Hg4Zn4Se3STe4 (Pm)

Hg4Zn4Se3STe4 was derived from HgZnSTe (R3m; itself made from ZnTe by substitution) by replacing 75% of the S by Se in an ordered pattern.

PBE: plane-wave DFT (VASP), gave the structure
PET-MAD-S 1.6: machine-learned potential, relaxed for itself

Computing times, on virtual CPUs of a shared server
Method | k-points | One run
PBE (VASP) | 6×4×2 | 3.8 min on 4 CPUs
HSE06 (VASP) | 4×2×1 | 10 min on 8 CPUs
PET-MAD-S 1.6 | n/a | under 1 s on 1 CPU
One run is the wall time to compute the 16-atom cell from scratch, at fixed geometry with those k-points, plus any analysis of its bands, orbitals and charges, which differs between methods.

The formation energy's elemental references include the S8 molecule.

Formation energy (eV/atom): PBE gives −0.327, PET-MAD-S 1.6 gives −0.436
Volume per atom (Å³): PBE gives 29.52, PET-MAD-S 1.6 gives 28.38

It has no band gap in PBE.

At 0 K, PET-MAD-S 1.6 finds a vibration that is very soft or unstable.

The crystal is monoclinic (Pm). Its primitive cell in extended XYZ format, in Å:
16
Lattice="2.1763 3.7695 0 -6.5185 3.7634 -0.0043 2.1801 -1.2587 14.4192" pbc="T T T"
Se 0.002 -0.001 2.338
Se -2.178 3.771 2.336
Se 0.01 -0.006 13.61
S -2.174 3.768 13.653
Zn -4.353 5.026 1.601
Zn -2.173 1.255 1.658
Zn 2.254 1.211 12.989
Zn -2.242 1.294 12.991
Te -4.341 2.506 6.235
Te 0.01 2.507 6.302
Te 2.212 1.236 10.317
Te -2.194 1.267 10.334
Hg -0.01 0.006 5.014
Hg -2.148 3.753 5.005
Hg -4.347 2.51 9.02
Hg 0.02 2.501 9.127